Monoclinic Al3GaC3 from first principles

Al3GaC3 was modelled from Al4C3 (R-3m) by replacing 25% of the Al by Ga in an ordered pattern.

The geometry is from r2SCAN (VASP, 520 eV cutoff) under symmetry constraints. Single-point runs followed with the hybrid HSE06 (VASP). Values from PBEsol (VASP) follow a separate relaxation.

Computing times, on virtual CPUs of a shared Intel Xeon server
Method | k-points | One run
r2SCAN (VASP) | 8×5×3 | 5 min on 1 CPU
PBEsol (VASP) | 8×5×3 | 2.5 min on 1 CPU
r2SCAN0 (VASP) | 5×3×2 | 4.3 min on 8 CPUs
HSE06 (VASP) | 5×3×2 | 3.2 min on 8 CPUs
One run is the wall time to compute the 14-atom cell from scratch, at fixed geometry with those k-points, plus any analysis of its bands, orbitals and charges, which differs between methods.

The formation energy's elemental references include diamond-cubic C. Optical values are for the mean permittivity over polarisations, from direct transitions, broadened by 0.1 eV or more, and lack excitons, local fields and phonons. They have a k-mesh of their own (12×8×4), which can leave them a few per cent off. For HSE06 they come from the transitions of r2SCAN, all moved by the difference between the direct gaps, which can jump by a few tenths of an eV where that gap changes its k-point or its bands. The onset of absorption is not the band gap. In tests on known crystals, it was typically 23% too low in PBEsol and 8% too low in r2SCAN, but 9% too high with the hybrid HSE06.

Monoclinic, Pm (No. 6), with a = 5.794 Å, b = 3.347 Å, c = 8.621 Å, β = 102.9°
C 1a (0.995, 0, 0.994), 1b (0.502, 1/2, 0.996), 1a (0.781, 0, 0.343), 1b (0.284, 1/2, 0.354), 1a (0.222, 0, 0.652), 1b (0.713, 1/2, 0.652)
Ga 1a (0.872, 0, 0.615), 1b (0.206, 1/2, 0.123)
Al 1b (0.370, 1/2, 0.610), 1a (0.128, 0, 0.393), 1b (0.633, 1/2, 0.390), 1a (0.706, 0, 0.115), 1a (0.294, 0, 0.882), 1b (0.794, 1/2, 0.881)

Method | Band gap (eV) | Formation energy (eV/atom) | Volume per atom (Å³) | Onset of strong absorption (10 per μm), in eV
r2SCAN | 1.54 | −0.104 | 11.64 | 3.63
HSE06 | 2.02 | n/a | n/a | 4.08
PBEsol | 1.12 | 0.044 | 11.66 | 3.16

In r2SCAN the gap is indirect; the valence edge is mainly C p. r2SCAN0 typically makes a semiconductor's gap 0.7 eV too wide. The hybrid r2SCAN0 in the program VASP disagrees on the band gap, giving 2.98 eV.

Its r2SCAN energy of mixing from Al4C3 and Ga4C3 in the R-3m structure is +6 meV/atom.